Relaxed structures: MgZnO2

Biaxial strain was applied to MgZnO2 in the (001) plane. Positive strain is tensile. Indices refer to the conventional cell of the ordered crystal (Pmn21). On the tetragonal axes of the simpler crystal in which Mg and Zn aren't told apart, (001) is of the type {100}. The atoms and the rest of the lattice relaxed, so that the only stress is the imposed one.

MgZnO2 (Pmn21), relaxed in optPBE-vdW (VASP):
{"group": "Pmn2_1", "cell": {"a": 3.303, "b": 5.561, "c": 5.595}, "sites": [["Mg", "2a", 0, 0.4296, 0.3205], ["O", "2a", 0, 0.0682, 0.3161], ["O", "2a", 0, 0.4415, 0.6789], ["Zn", "2a", 0, 0.0741, 0.6845]]}

MgZnO2 (Pmn21), relaxed in LDA (VASP):
{"group": "Pmn2_1", "cell": {"a": 3.238, "b": 5.4, "c": 5.471}, "sites": [["Mg", "2a", 0, 0.4281, 0.3188], ["O", "2a", 0, 0.0619, 0.319], ["O", "2a", 0, 0.441, 0.6776], ["Zn", "2a", 0, 0.0741, 0.6846]]}

MgZnO2 (Pmn21), relaxed in r2SCAN+D4 (VASP):
{"group": "Pmn2_1", "cell": {"a": 3.263, "b": 5.46, "c": 5.498}, "sites": [["Mg", "2a", 0, 0.4312, 0.322], ["O", "2a", 0, 0.068, 0.3146], ["O", "2a", 0, 0.4387, 0.6815], ["Zn", "2a", 0, 0.0709, 0.6819]]}

MgZnO2 (Pmn21), -0.8% biaxial strain in the (001) plane, relaxed in r2SCAN (VASP):
{"group": "Pmn2_1", "cell": {"a": 3.235, "b": 5.436, "c": 5.586}, "sites": [["Mg", "2a", 0, 0.429, 0.3212], ["O", "2a", 0, 0.0636, 0.321], ["O", "2a", 0, 0.4435, 0.6751], ["Zn", "2a", 0, 0.0744, 0.6827]]}

MgZnO2 (Pmn21), -0.8% biaxial strain in the (001) plane, relaxed in PBEsol (Quantum ESPRESSO):
{"group": "Pmn2_1", "cell": {"a": 3.241, "b": 5.422, "c": 5.594}, "sites": [["Mg", "2a", 0, 0.4289, 0.3203], ["O", "2a", 0, 0.0607, 0.3224], ["O", "2a", 0, 0.4431, 0.6742], ["Zn", "2a", 0, 0.074, 0.6832]]}

MgZnO2 (Pmn21), -0.8% biaxial strain in the (001) plane, relaxed in optPBE-vdW (VASP):
{"group": "Pmn2_1", "cell": {"a": 3.277, "b": 5.514, "c": 5.658}, "sites": [["Mg", "2a", 0, 0.4294, 0.3211], ["O", "2a", 0, 0.0653, 0.3205], ["O", "2a", 0, 0.4446, 0.6748], ["Zn", "2a", 0, 0.0746, 0.6836]]}

MgZnO2 (Pmn21), -0.8% biaxial strain in the (001) plane, relaxed in LDA (VASP):
{"group": "Pmn2_1", "cell": {"a": 3.212, "b": 5.356, "c": 5.537}, "sites": [["Mg", "2a", 0, 0.4285, 0.32], ["O", "2a", 0, 0.0595, 0.323], ["O", "2a", 0, 0.4437, 0.6739], ["Zn", "2a", 0, 0.074, 0.6831]]}

MgZnO2 (Pmn21), -0.8% biaxial strain in the (001) plane, relaxed in r2SCAN+D4 (VASP):
{"group": "Pmn2_1", "cell": {"a": 3.236, "b": 5.417, "c": 5.562}, "sites": [["Mg", "2a", 0, 0.4266, 0.319], ["O", "2a", 0, 0.0608, 0.3225], ["O", "2a", 0, 0.4464, 0.6734], ["Zn", "2a", 0, 0.0773, 0.6851]]}

MgZnO2 (Pmn21), +0.8% biaxial strain in the (001) plane, relaxed in r2SCAN (VASP):
{"group": "Pmn2_1", "cell": {"a": 3.287, "b": 5.524, "c": 5.456}, "sites": [["Mg", "2a", 0, 0.4285, 0.3195], ["O", "2a", 0, 0.0683, 0.3126], ["O", "2a", 0, 0.438, 0.6833], ["Zn", "2a", 0, 0.0742, 0.6847]]}

MgZnO2 (Pmn21), +0.8% biaxial strain in the (001) plane, relaxed in PBEsol (Quantum ESPRESSO):
{"group": "Pmn2_1", "cell": {"a": 3.294, "b": 5.509, "c": 5.463}, "sites": [["Mg", "2a", 0, 0.4283, 0.3179], ["O", "2a", 0, 0.0654, 0.3142], ["O", "2a", 0, 0.4378, 0.6819], ["Zn", "2a", 0, 0.0739, 0.6859]]}

MgZnO2 (Pmn21), +0.8% biaxial strain in the (001) plane, relaxed in optPBE-vdW (VASP):
{"group": "Pmn2_1", "cell": {"a": 3.33, "b": 5.603, "c": 5.533}, "sites": [["Mg", "2a", 0, 0.4294, 0.3196], ["O", "2a", 0, 0.0703, 0.3121], ["O", "2a", 0, 0.4391, 0.6826], ["Zn", "2a", 0, 0.0739, 0.6857]]}

MgZnO2 (Pmn21), +0.8% biaxial strain in the (001) plane, relaxed in LDA (VASP):
{"group": "Pmn2_1", "cell": {"a": 3.264, "b": 5.443, "c": 5.404}, "sites": [["Mg", "2a", 0, 0.4279, 0.3176], ["O", "2a", 0, 0.0644, 0.3146], ["O", "2a", 0, 0.4381, 0.6819], ["Zn", "2a", 0, 0.0738, 0.6859]]}

MgZnO2 (Pmn21), +0.8% biaxial strain in the (001) plane, relaxed in r2SCAN+D4 (VASP):
{"group": "Pmn2_1", "cell": {"a": 3.289, "b": 5.505, "c": 5.429}, "sites": [["Mg", "2a", 0, 0.4301, 0.32], ["O", "2a", 0, 0.0697, 0.3109], ["O", "2a", 0, 0.4367, 0.6848], ["Zn", "2a", 0, 0.0719, 0.6843]]}

MgZnO2 (Pmn21), +1.6% biaxial strain in the (001) plane, relaxed in r2SCAN (VASP):
{"group": "Pmn2_1", "cell": {"a": 3.313, "b": 5.568, "c": 5.383}, "sites": [["Mg", "2a", 0, 0.428, 0.3176], ["O", "2a", 0, 0.0704, 0.3083], ["O", "2a", 0, 0.4356, 0.6871], ["Zn", "2a", 0, 0.0743, 0.687]]}

MgZnO2 (Pmn21), +1.6% biaxial strain in the (001) plane, relaxed in PBEsol (Quantum ESPRESSO):
{"group": "Pmn2_1", "cell": {"a": 3.32, "b": 5.553, "c": 5.391}, "sites": [["Mg", "2a", 0, 0.428, 0.3165], ["O", "2a", 0, 0.0678, 0.3097], ["O", "2a", 0, 0.435, 0.6864], ["Zn", "2a", 0, 0.0737, 0.6874]]}

MgZnO2 (Pmn21), +1.6% biaxial strain in the (001) plane, relaxed in optPBE-vdW (VASP):
{"group": "Pmn2_1", "cell": {"a": 3.356, "b": 5.647, "c": 5.469}, "sites": [["Mg", "2a", 0, 0.4293, 0.3185], ["O", "2a", 0, 0.0725, 0.308], ["O", "2a", 0, 0.4366, 0.6866], ["Zn", "2a", 0, 0.0737, 0.687]]}

MgZnO2 (Pmn21), +1.6% biaxial strain in the (001) plane, relaxed in LDA (VASP):
{"group": "Pmn2_1", "cell": {"a": 3.29, "b": 5.486, "c": 5.329}, "sites": [["Mg", "2a", 0, 0.4273, 0.3158], ["O", "2a", 0, 0.0665, 0.3102], ["O", "2a", 0, 0.4356, 0.686], ["Zn", "2a", 0, 0.0741, 0.6879]]}

MgZnO2 (Pmn21), +1.6% biaxial strain in the (001) plane, relaxed in r2SCAN+D4 (VASP):
{"group": "Pmn2_1", "cell": {"a": 3.315, "b": 5.549, "c": 5.353}, "sites": [["Mg", "2a", 0, 0.4296, 0.318], ["O", "2a", 0, 0.0719, 0.3064], ["O", "2a", 0, 0.4341, 0.6889], ["Zn", "2a", 0, 0.072, 0.6867]]}

MgZnO2 (Pmn21), +1.6% biaxial strain in the (001) plane, other dimensions held, relaxed in r2SCAN (VASP):
{"group": "Pmn2_1", "cell": {"a": 3.313, "b": 5.568, "c": 5.524}, "sites": [["Mg", "2a", 0, 0.4289, 0.3203], ["O", "2a", 0, 0.0683, 0.3132], ["O", "2a", 0, 0.4375, 0.6827], ["Zn", "2a", 0, 0.0736, 0.6839]]}

MgZnO2 (Pmn21), +1.6% biaxial strain in the (001) plane, other dimensions held, relaxed in PBEsol (Quantum ESPRESSO):
{"group": "Pmn2_1", "cell": {"a": 3.32, "b": 5.553, "c": 5.531}, "sites": [["Mg", "2a", 0, 0.4288, 0.3189], ["O", "2a", 0, 0.0653, 0.3148], ["O", "2a", 0, 0.4371, 0.6815], ["Zn", "2a", 0, 0.0734, 0.6848]]}

MgZnO2 (Pmn21), +1.6% biaxial strain in the (001) plane, other dimensions held, relaxed in optPBE-vdW (VASP):
{"group": "Pmn2_1", "cell": {"a": 3.356, "b": 5.647, "c": 5.598}, "sites": [["Mg", "2a", 0, 0.4298, 0.3204], ["O", "2a", 0, 0.0703, 0.3127], ["O", "2a", 0, 0.4386, 0.6823], ["Zn", "2a", 0, 0.0733, 0.6846]]}

MgZnO2 (Pmn21), +1.6% biaxial strain in the (001) plane, other dimensions held, relaxed in LDA (VASP):
{"group": "Pmn2_1", "cell": {"a": 3.29, "b": 5.486, "c": 5.472}, "sites": [["Mg", "2a", 0, 0.4285, 0.3187], ["O", "2a", 0, 0.0644, 0.3151], ["O", "2a", 0, 0.4373, 0.6814], ["Zn", "2a", 0, 0.0733, 0.6848]]}

MgZnO2 (Pmn21), +1.6% biaxial strain in the (001) plane, other dimensions held, relaxed in r2SCAN+D4 (VASP):
{"group": "Pmn2_1", "cell": {"a": 3.315, "b": 5.549, "c": 5.497}, "sites": [["Mg", "2a", 0, 0.4307, 0.3213], ["O", "2a", 0, 0.0696, 0.3116], ["O", "2a", 0, 0.436, 0.6846], ["Zn", "2a", 0, 0.0709, 0.6825]]}
